Relaxed structures: Ti4NO

In Ti4NO, every Ti atom was replaced by V, Mn or Sn. Each began in the structure of Ti4NO, and the atoms and the lattice relaxed within its symmetry.

Ti4NO (I41md), relaxed in PBEsol (our DFT code):
{"group": "I4_1md", "cell": {"a": 6.938, "c": 5.974}, "sites": [["N", "4a", 0, 0, 0.9959], ["O", "4a", 0, 0, 0.4978], ["Ti", "8b", 0, 0.2051, 0.7494], ["Ti", "8b", 0, 0.2055, 0.2447]]}

Ti4NO (I41md), relaxed in vdW-DF2 (VASP):
{"group": "I4_1md", "cell": {"a": 7.138, "c": 6.142}, "sites": [["N", "4a", 0, 0, 0.9961], ["O", "4a", 0, 0, 0.4975], ["Ti", "8b", 0, 0.2064, 0.7503], ["Ti", "8b", 0, 0.207, 0.2438]]}

V4NO (I41md), unstable to distortion according to a learned potential, relaxed in vdW-DF2 (VASP):
{"group": "I4_1md", "cell": {"a": 6.924, "c": 5.733}, "sites": [["N", "4a", 0, 0, 0.9961], ["O", "4a", 0, 0, 0.4966], ["V", "8b", 0, 0.2135, 0.7507], ["V", "8b", 0, 0.2156, 0.2439]]}

V4NO (I41md), unstable to distortion according to a learned potential, relaxed in r2SCAN (VASP):
{"group": "I4_1md", "cell": {"a": 6.757, "c": 5.605}, "sites": [["N", "4a", 0, 0, 0.9959], ["O", "4a", 0, 0, 0.4968], ["V", "8b", 0, 0.2131, 0.7502], ["V", "8b", 0, 0.215, 0.2444]]}

Mn4NO (I41md), spin-polarized, not the ground state, relaxed in r2SCAN (VASP) (doubtful):
{"group": "I4_1md", "cell": {"a": 6.747, "c": 6.708}, "sites": [["Mn", "8b", 0, 0.2125, 0.2127], ["Mn", "8b", 0, 0.2351, 0.8102], ["N", "4a", 0, 0, 0.0074], ["O", "4a", 0, 0, 0.4287]]}

Sn4NO (I41md), unstable to distortion according to a learned potential, relaxed in vdW-DF2 (VASP):
{"group": "I4_1md", "cell": {"a": 10.098, "c": 6.422}, "sites": [["N", "4a", 0, 0, 0.7533], ["O", "4a", 0, 0, 0.2478], ["Sn", "8b", 0, 0.3301, 0.7591], ["Sn", "8b", 0, 0.3312, 0.2494]]}

Sn4NO (I41md), unstable to distortion according to a learned potential, relaxed in r2SCAN (VASP):
{"group": "I4_1md", "cell": {"a": 9.593, "c": 6.092}, "sites": [["N", "4a", 0, 0, 0.7544], ["O", "4a", 0, 0, 0.2478], ["Sn", "8b", 0, 0.3258, 0.7576], ["Sn", "8b", 0, 0.3273, 0.2503]]}

V4NO (I41md), held on the lattice of Ti4NO, relaxed in PBEsol (our DFT code):
{"group": "I4_1md", "cell": {"a": 6.937, "c": 5.974}, "sites": [["N", "4a", 0, 0, 0.9951], ["O", "4a", 0, 0, 0.4976], ["V", "8b", 0, 0.2099, 0.7531], ["V", "8b", 0, 0.2119, 0.2415]]}

V4NO (I41md), held on the lattice of Ti4NO, relaxed in vdW-DF2 (VASP):
{"group": "I4_1md", "cell": {"a": 7.138, "c": 6.142}, "sites": [["N", "4a", 0, 0, 0.9952], ["O", "4a", 0, 0, 0.4969], ["V", "8b", 0, 0.2129, 0.7542], ["V", "8b", 0, 0.2164, 0.2407]]}

V4NO (I41md), held on the lattice of Ti4NO, relaxed in r2SCAN (VASP):
{"group": "I4_1md", "cell": {"a": 6.998, "c": 6.027}, "sites": [["N", "4a", 0, 0, 0.9947], ["O", "4a", 0, 0, 0.4977], ["V", "8b", 0, 0.2124, 0.7533], ["V", "8b", 0, 0.2159, 0.2415]]}
